Orthorhombic Mg2PbSnS4 from first principles

This crystal was derived from Mg2PbSnSe4 (Pmm2; itself made from PbSe by substitution) by replacing Se by S.

How was it computed?
HSE06: hybrid DFT (our DFT code), gave the structure
r2SCAN: meta-GGA DFT (our DFT code), relaxed for itself
MACE-MPA-0: machine-learned potential, relaxed for itself
r2SCAN+rVV10: meta-GGA DFT (our DFT code), relaxed for itself

Computing times, on virtual CPUs of a shared AMD EPYC server
Method | k-points | One run
HSE06 (our DFT code) | 7×5×3 | 68 s on 2 CPUs
HSE06 (VASP) | 4×3×2 | not given
r2SCAN (our DFT code) | 7×5×3 | 31 s on 1 CPU
r2SCAN+rVV10 (our DFT code) | 7×5×3 | 27 s on 1 CPU
SCAN+rVV10 (VASP) | 7×5×3 | not given
DD-r2SCANH (VASP) | 4×3×2 | not given
MACE-MPA-0 | n/a | under 1 s on 1 CPU
One run is the wall time to compute the 8-atom cell from scratch, at fixed geometry with those k-points, plus any analysis of its bands, orbitals and charges, which differs between methods. One run of DD-r2SCANH (VASP) leaves out the run for its permittivity. Semilocal runs correct the energies, forces and stresses of HSE06 (VASP) for a coarse k-mesh, and a single run's time leaves them out.

Spin-orbit coupling is left out of the properties listed below, though the crystal holds Pb. The formation energy's elemental references include the S8 molecule.

What does the calculation predict?
Property | HSE06 | r2SCAN | MACE-MPA-0 | r2SCAN+rVV10
Band gap (eV) | 1.19 | 0.95 | n/a | 0.89
Formation energy (eV/atom) | −0.956 | −1.053 | −0.883 | −1.112
Volume per atom (Å³) | 21.89 | 21.98 | 22.17 | 21.68
Harmonic-mean electron mass (m_e) | n/a | 0.288 | n/a | 0.281
Highest TO phonon at Γ (cm⁻¹) | n/a | n/a | 263 | n/a

In HSE06 the gap is indirect. LDA in the program VASP disagrees on the band gap, giving 0.56 eV.

What is known of its stability?
At 0 K, PBEsol in our DFT code finds it unstable, with imaginary vibration at the zone centre (down to 52i cm⁻¹).

Where are the atoms?
The crystal is orthorhombic (Pmm2). Its primitive cell in extended XYZ format, in Å:
8
Lattice="3.8388 0 0 0 5.6609 0 0 0 8.06" pbc="T T T"
Mg 0 0 8.035
Mg 1.919 2.83 6.109
S 0 2.83 7.855
S 1.919 0 1.639
S 0 2.83 4.369
S 1.919 0 6.157
Sn 0 0 4.187
Pb 1.919 2.83 1.948

Mg has 6 S at 2.54 to 2.84 Å; Sn has 6 S at 2.75 to 3.19 Å; Pb has 6 S at 2.85 to 3.09 Å.